Relaxed structures: Al2O3

Films of Al2O3 with (11-20) faces were cut to different thicknesses. Each has the bulk's composition, and bare surfaces. The in-plane lattice was held at the bulk's, and all atoms relaxed.

The (11-20) surface of Al2O3 (R3m), 9.1 Å film, relaxed in r2SCAN (VASP):
30
Lattice="6.0285 0.0085 0 -1.5023 4.9784 0 0 0 20.5431" pbc="T T F"
O 0.935 0.325 5.963
Al 4.308 4.04 6.443
O 5.015 2.499 6.484
O 2.469 3.334 6.561
Al 1.909 1.569 6.705
O 3.142 0.811 7.871
Al 5.201 1.547 7.88
Al 1.602 3.935 8.123
O 4.018 4.796 8.062
O 0.967 2.088 8.171
Al 2.132 1.421 9.542
O 4.84 2.234 9.474
Al 4.426 3.936 9.534
O 0.229 4.478 9.506
O 2.554 3.347 9.602
O 3.305 0.858 10.941
Al 5.177 1.447 11.009
O 0.98 1.989 11.038
Al 1.381 3.91 11.001
O 4.089 4.723 11.069
Al 2.354 1.446 12.42
O 0.216 4.577 12.372
O 4.769 2.307 12.482
O 2.391 3.301 12.672
Al 4.45 4.037 12.663
Al 1.158 4.058 13.838
O 3.221 0.845 13.982
O 5.766 0.009 14.06
Al 5.059 1.551 14.1
O 0.184 2.814 14.58

The (11-20) surface of Al2O3 (R3m), 10.6 Å film, relaxed in r2SCAN (VASP):
35
Lattice="6.0285 0.0085 0 -1.5023 4.9784 0 0 0 22.0518" pbc="T T F"
O 0.932 0.341 5.956
Al 4.3 4.058 6.431
O 5.008 2.518 6.493
O 2.457 3.347 6.565
Al 1.895 1.584 6.716
O 3.138 0.83 7.878
Al 5.179 1.558 7.886
O 4.016 4.813 8.045
Al 1.593 3.95 8.131
O 0.951 2.1 8.184
O 4.804 2.232 9.49
Al 4.431 3.947 9.501
O 0.234 4.485 9.506
Al 2.114 1.445 9.568
O 2.554 3.374 9.6
O 3.246 0.863 11.026
Al 5.122 1.444 11.026
O 0.941 2.013 11.026
Al 1.384 3.925 11.026
O 4.171 4.768 11.026
Al 2.114 1.445 12.484
O 2.554 3.374 12.452
O 0.234 4.485 12.545
O 4.804 2.232 12.562
Al 4.431 3.947 12.551
O 0.951 2.1 13.868
Al 1.593 3.95 13.921
O 4.016 4.813 14.007
O 3.138 0.83 14.173
Al 5.179 1.558 14.165
Al 1.895 1.584 15.336
O 2.457 3.347 15.487
O 5.008 2.518 15.558
Al 4.3 4.058 15.621
O 0.932 0.341 16.096

The (11-20) surface of Al2O3 (R3m), 10.6 Å film, relaxed in PBEsol (Quantum ESPRESSO):
35
Lattice="6.0366 0.0001 0 -1.5113 5.0084 0 0 0 22.0518" pbc="T T F"
O 0.925 0.342 5.925
Al 4.305 4.069 6.414
O 5.031 2.527 6.459
O 2.457 3.357 6.542
Al 1.883 1.59 6.697
O 3.149 0.836 7.854
Al 5.165 1.557 7.863
O 4.002 4.831 8.032
Al 1.599 3.972 8.114
O 0.946 2.109 8.177
O 4.798 2.234 9.481
Al 4.436 3.962 9.493
O 0.232 4.512 9.492
Al 2.118 1.453 9.561
O 2.555 3.389 9.597
O 3.249 0.862 11.026
Al 5.13 1.446 11.026
O 0.937 2.025 11.026
Al 1.382 3.946 11.026
O 4.177 4.791 11.026
Al 2.118 1.453 12.491
O 2.555 3.389 12.455
O 4.798 2.234 12.571
Al 4.436 3.962 12.558
O 0.232 4.512 12.56
O 0.946 2.109 13.874
Al 1.599 3.972 13.938
O 4.002 4.831 14.02
O 3.149 0.836 14.198
Al 5.165 1.557 14.189
Al 1.883 1.59 15.355
O 2.457 3.357 15.51
O 5.031 2.527 15.593
Al 4.305 4.069 15.638
O 0.925 0.342 16.126
